Monoclinic AgPtIn3 from first principles

This crystal was modelled from Pt2In3 (P-3m1) by making a 1 + 1 superlattice of Pt and Au (11-20) planes, then replacing Au by Ag.

How was it computed?
The geometry is from r2SCAN (VASP, 450 eV cutoff) under symmetry constraints. Values from PBEsol (VASP) and the machine-learned potential PET-OMat-S follow a separate relaxation.

Computing times, on virtual CPUs of a shared AMD EPYC server
Method | k-points | One run
r2SCAN (VASP) | 7×5×4 | not given
r2SCAN (GPAW) | 7×5×4 | 5.4 min on 8 CPUs
PBEsol (VASP) | 7×5×4 | not given
SCAN (GPAW) | 7×5×4 | 6.6 min on 8 CPUs
mBEEF (VASP) | 7×5×4 | not given
PET-OMat-S | n/a | under 1 s on 1 CPU
One run is the wall time to compute the 10-atom cell from scratch, at fixed geometry with those k-points, plus any analysis of its bands, orbitals and charges, which differs between methods.

The density of states is a broadened average over interpolated bands, and can be 20% or more from the value at the Fermi level itself.

Where are the atoms?
The crystal is monoclinic, P2/m (No. 10), with a = 5.593 Å, b = 4.669 Å, c = 8.109 Å, β = 90.8°. Its sites are In 1a (0, 0, 0), 1f (0, 1/2, 1/2), 2m (0.645, 0, 0.323), 2n (0.351, 1/2, 0.155); Ag 2m (0.158, 0, 0.337); Pt 2n (0.155, 1/2, 0.825).

What is known of its stability?
At 0 K, PET-OMat-S finds no imaginary vibration in a supercell of 80 atoms.

What does the calculation predict?
Formation energy (eV/atom): r2SCAN gives −0.283, PBEsol gives −0.231, PET-OMat-S gives −0.206
Volume per atom (Å³): r2SCAN gives 21.17, PBEsol gives 20.76, PET-OMat-S gives 22.12
Bulk modulus (GPa): PET-OMat-S gives 68
Density of states at E_F (states/eV per atom): r2SCAN gives 0.24, PBEsol gives 0.25

It has no band gap in r2SCAN, and the states at the Fermi level are mainly In p, Pt d and In s.